TiWRu2 (C2/m)

TiWRu2 was built from TiWMo2 (C2/m; itself made from Mo by substitution) by replacing Mo by Ru.

GPAW relaxed the cell in PBEsol, with GPAW's PBE PAW data sets, plane waves to 550 eV, Gaussian smearing of 0.1 eV.

Computing times, on virtual CPUs of a shared server
Method | k-points | One run
PBEsol (GPAW) | 8×8×14 | 1.7 min on 4 CPUs
One run is the wall time to compute the 4-atom cell from scratch, at fixed geometry with those k-points, plus any analysis of its bands, orbitals and charges, which differs between methods.

A machine-learned potential finds that this structure, once disturbed, distorts and gains at least 59 meV per atom. The density of states is a broadened average over interpolated bands, and can be 20% or more from the value at the Fermi level itself. The Fermi velocity is from interpolated bands, which at times puts it 10 to 20% too low.

The crystal is monoclinic (C2/m). Its primitive cell in POSCAR format:
TiWRu2
1.0
2.7213 -4.1622 -0.0338
2.7213 4.1622 -0.0338
-0.9395 0 2.5675
Ti Ru W
1 2 1
Direct
0.5 0.5 0.5
0.5 0 0
0 0.5 0
0 0 0.5

Method | Formation energy (eV/atom) | Volume per atom (Å³) | Density of states at E_F (states/eV per atom) | Mean Fermi velocity (10⁵ m/s)
PBEsol | −0.078 | 14.47 | 1.05 | 4.0

It has no band gap in PBEsol, and the states at the Fermi level are mainly Ru d. The machine-learned potential MACE-MPA-0 has no result, as it relaxes the crystal to another structure.